Relaxed structures: In2NP

Biaxial strain was applied to In2NP in the (0001) plane. Positive strain is tensile. Indices refer to the conventional cell of the ordered crystal (R3m). The atoms and the rest of the lattice relaxed, so that the only stress is the imposed one.

In2NP (R3m), -1% biaxial strain in the (0001) plane, relaxed in PBE (VASP):
{"group": "R3m", "cell": {"a": 3.842, "c": 38.785}, "sites": [["In", "3a", 0, 0, 0.2495], ["In", "3a", 0, 0, 0.5105], ["In", "3a", 0, 0, 0.749], ["In", "3a", 0, 0, 0.9883], ["N", "3a", 0, 0, 0.1931], ["N", "3a", 0, 0, 0.932], ["P", "3a", 0, 0, 0.444], ["P", "3a", 0, 0, 0.6836]]}

In2NP (R3m), +1% biaxial strain in the (0001) plane, relaxed in PBE (VASP):
{"group": "R3m", "cell": {"a": 3.919, "c": 38.344}, "sites": [["In", "3a", 0, 0, 0.2498], ["In", "3a", 0, 0, 0.5108], ["In", "3a", 0, 0, 0.7495], ["In", "3a", 0, 0, 0.9888], ["N", "3a", 0, 0, 0.1928], ["N", "3a", 0, 0, 0.9318], ["P", "3a", 0, 0, 0.4434], ["P", "3a", 0, 0, 0.6832]]}

In2NP (R3m), +2% biaxial strain in the (0001) plane, relaxed in PBE (VASP):
{"group": "R3m", "cell": {"a": 3.958, "c": 38.127}, "sites": [["In", "3a", 0, 0, 0.2499], ["In", "3a", 0, 0, 0.5109], ["In", "3a", 0, 0, 0.7498], ["In", "3a", 0, 0, 0.989], ["N", "3a", 0, 0, 0.1927], ["N", "3a", 0, 0, 0.9317], ["P", "3a", 0, 0, 0.4431], ["P", "3a", 0, 0, 0.6829]]}

In2NP (R3m), +2% biaxial strain in the (0001) plane, other dimensions held, relaxed in PBE (VASP):
{"group": "R3m", "cell": {"a": 3.958, "c": 38.559}, "sites": [["In", "3a", 0, 0, 0.2498], ["In", "3a", 0, 0, 0.5107], ["In", "3a", 0, 0, 0.7496], ["In", "3a", 0, 0, 0.9889], ["N", "3a", 0, 0, 0.1929], ["N", "3a", 0, 0, 0.932], ["P", "3a", 0, 0, 0.4432], ["P", "3a", 0, 0, 0.683]]}
